Relaxed structures: W

The amount of Ti in W was varied, by putting it in place of one W atom (14-fold site) in cells of 32, 16 and 8 atoms. In each cell the atoms and the lattice relaxed.

Ti substituting for W (14-fold site) in W (Pm-3n), 3.12% Ti, relaxed in r2SCAN:
{"group": "I-4m2", "cell": {"a": 10.109, "c": 10.094}, "sites": [["Ti", "2a", 0, 0, 0], ["W", "2b", 0, 0, 0.5], ["W", "2c", 0, 0.5, 0.25], ["W", "2d", 0, 0.5, 0.75], ["W", "4e", 0, 0, 0.2496], ["W", "4f", 0, 0.5, 0.0005], ["W", "8i", 0, 0.2502, 0.3747], ["W", "8i", 0, 0.2508, 0.8746], ["W", "16j", 0.1249, 0.2495, 0.1244], ["W", "16j", 0.1251, 0.2498, 0.6247]]}

Ti substituting for W (14-fold site) in W (Pm-3n), 3.12% Ti, relaxed in PBEsol:
{"group": "I-4m2", "cell": {"a": 10.067, "c": 10.05}, "sites": [["Ti", "2a", 0, 0, 0], ["W", "2b", 0, 0, 0.5], ["W", "2c", 0, 0.5, 0.25], ["W", "2d", 0, 0.5, 0.75], ["W", "4e", 0, 0, 0.249], ["W", "4f", 0, 0.5, 0.0005], ["W", "8i", 0, 0.2501, 0.3747], ["W", "8i", 0, 0.2507, 0.8746], ["W", "16j", 0.1249, 0.2495, 0.1243], ["W", "16j", 0.1251, 0.2498, 0.6248]]}

Ti substituting for W (14-fold site) in W (Pm-3n), 6.25% Ti, relaxed in r2SCAN:
{"group": "I-42m", "cell": {"a": 7.153, "c": 10.077}, "sites": [["Ti", "2b", 0, 0, 0.5], ["W", "2a", 0, 0, 0], ["W", "4e", 0, 0, 0.2501], ["W", "8i", 0.2496, 0.2496, 0.8742], ["W", "16j", 0.1248, 0.3746, 0.624]]}

Ti substituting for W (14-fold site) in W (Pm-3n), 6.25% Ti, relaxed in PBEsol:
{"group": "I-42m", "cell": {"a": 7.123, "c": 10.027}, "sites": [["Ti", "2b", 0, 0, 0.5], ["W", "2a", 0, 0, 0], ["W", "4e", 0, 0, 0.2507], ["W", "8i", 0.2496, 0.2496, 0.8741], ["W", "16j", 0.1247, 0.3746, 0.624]]}

Ti substituting for W (14-fold site) in W (Pm-3n), 12.5% Ti, relaxed in r2SCAN:
{"group": "P-4m2", "cell": {"a": 5.064, "c": 5.025}, "sites": [["Ti", "1a", 0, 0, 0], ["W", "1d", 0, 0, 0.5], ["W", "2g", 0, 0.5, 0.2528], ["W", "4k", 0.2496, 0.5, 0.7534]]}

Ti substituting for W (14-fold site) in W (Pm-3n), 12.5% Ti, relaxed in PBEsol:
{"group": "P-4m2", "cell": {"a": 5.042, "c": 4.996}, "sites": [["Ti", "1a", 0, 0, 0], ["W", "1d", 0, 0, 0.5], ["W", "2g", 0, 0.5, 0.253], ["W", "4k", 0.2497, 0.5, 0.7535]]}
